Computed properties of TiCuAl2 (Fm-3m)

TiCuAl2 was modelled from TiAgAl2 (I4/mmm; itself made from TiAl3 by substitution) by replacing Ag by Cu.

Method
We optimised the atoms and lattice with plane-wave r2SCAN in our DFT code, keeping the symmetry. We then ran the hybrid HSE06 (our DFT code) and PBEsol+SOC (VASP) on the result. For comparison we relaxed it with PBEsol (our DFT code).

Computing times, on virtual CPUs of a shared Intel Xeon server
Method | k-points | One run
r2SCAN (our DFT code) | 11×11×11 | 32 s on 1 CPU
r2SCAN (GPAW) | 11×11×11 | not given
PBEsol (our DFT code) | 11×11×11 | 17 s on 1 CPU
PBEsol+SOC (VASP) | 11×11×11 | not given
r2SCAN+D3(BJ)-ATM (our DFT code) | 11×11×11 | 9.6 s on 1 CPU
HSE06 (our DFT code) | 9×9×9 | 38 s on 4 CPUs
HISS (our DFT code) | 9×9×9 | 39 s on 4 CPUs
PBEsol+DMFT (w2dynamics) | 18×18×18 | not given
One run is the wall time to compute the 4-atom cell from scratch, at fixed geometry with those k-points, plus any analysis of its bands, orbitals and charges, which differs between methods. DMFT's k-points and times are for primitive cells, which can have fewer atoms, and one run covers its bands and all the iterations of its loop.

The Fermi velocity is from interpolated bands, which at times puts it 10 to 20% too low. HSE06 tends to make a metal's bands too wide and its moments too large, so a GGA is often nearer to measurement. The density of states is a broadened average over interpolated bands, and can be 20% or more from the value at the Fermi level itself.

Structure
The crystal is cubic (Fm-3m). Its primitive cell in extended XYZ format, in Å:
4
Lattice="-4.35 0 0 0 4.35 0 2.175 -2.175 -3.0759" pbc="T T T"
Al -2.175 0 -1.538
Al 0 2.175 -1.538
Ti 0 0 0
Cu -2.175 2.175 0

Stability
At 0 K, PBEsol finds no imaginary vibration at the zone centre, though the machine-learned potential PET-OMat-S finds a vibration that is very soft or unstable.

Properties
Property | Method and value
Formation energy (eV/atom) | r2SCAN gives −0.131, PBEsol gives −0.129
Volume per atom (Å³) | r2SCAN gives 14.55, PBEsol gives 14.39
Bulk modulus (GPa) | PBEsol gives 114
Density of states at E_F (states/eV per atom) | r2SCAN gives 0.77, HSE06 gives 0.58, PBEsol gives 0.85, PBEsol+SOC gives 0.86
Shear modulus (GPa) | PBEsol gives 24
Highest phonon at Γ (cm⁻¹) | PBEsol gives 332
Mean Fermi velocity (10⁵ m/s) | r2SCAN gives 3.1, HSE06 gives 3.8, PBEsol gives 2.8

It has no band gap in r2SCAN, and the states at the Fermi level are mainly Ti d. It has none in HSE06 or HISS either. Dynamical mean-field theory (PBEsol+DMFT in w2dynamics; U = 3.7 eV and J = 0.57 eV on Ti d) describes the paramagnet at 600 K. Such results depend on U and J. The paramagnet is a Fermi liquid. It has a mass enhancement of 1.4 and no large unscreened d moment.